Crystal record: Be2Cd3Se3Te2 (R3m)

Be2Cd3Se3Te2 was derived from Mg2Cd3Se3Te2 (R3m; itself made from CdSe by substitution) by replacing Mg by Be.

Method
The geometry is from r2SCAN (VASP, 450 eV cutoff) under symmetry constraints. Single-point runs followed with the hybrid HSE06 (VASP). Values from PBEsol (VASP) and the machine-learned potential PET-OMat-S follow a separate relaxation.

Computing times, on virtual CPUs of a shared Intel Xeon server
Method | k-points | One run
r2SCAN (VASP) | 7×7×7 | 2.6 min on 4 CPUs
PBEsol (VASP) | 7×7×7 | 4.5 min on 1 CPU
HSE06 (VASP) | 4×4×4 | 7.6 min on 16 CPUs
PET-OMat-S | n/a | under 1 s on 1 CPU
One run is the wall time to compute the 10-atom cell from scratch, at fixed geometry with those k-points, plus any analysis of its bands, orbitals and charges, which differs between methods.

Spin-orbit coupling is left out of the properties listed below, though the crystal holds Te.

Structure
data_Be2Cd3Se3Te2
_symmetry_space_group_name_H-M 'R3m'
_symmetry_Int_Tables_number 160
_cell_length_a 4.182
_cell_length_b 4.182
_cell_length_c 52.183
_cell_angle_alpha 90
_cell_angle_beta 90
_cell_angle_gamma 120
loop_
_atom_site_label
_atom_site_fract_x
_atom_site_fract_y
_atom_site_fract_z
Be1 0 0 0.9977
Be2 0 0 0.2066
Se1 0 0 0.6526
Se2 0 0 0.2488
Se3 0 0 0.0396
Cd1 0 0 0.6021
Cd2 0 0 0.8051
Cd3 0 0 0.3929
Te1 0 0 0.8585
Te2 0 0 0.4462

Properties
Band gap (eV): r2SCAN gives 0.81, HSE06 gives 1.21, PBEsol gives 0.31
Formation energy (eV/atom): r2SCAN gives −0.598, PBEsol gives −0.439, PET-OMat-S gives −0.482
Volume per atom (Å³): r2SCAN gives 26.35, PBEsol gives 25.67, PET-OMat-S gives 26.89
Bulk modulus (GPa): PET-OMat-S gives 45
Harmonic-mean electron mass (m_e): r2SCAN gives 0.138, PBEsol gives 0.092
Harmonic-mean hole mass (m_e): r2SCAN gives 0.33, PBEsol gives 0.23

In r2SCAN the gap is direct; the valence edge is mainly Te p; the conduction edge is mainly Cd s and Se s.

Stability
At 0 K, PET-OMat-S finds no imaginary vibration in a supercell of 40 atoms.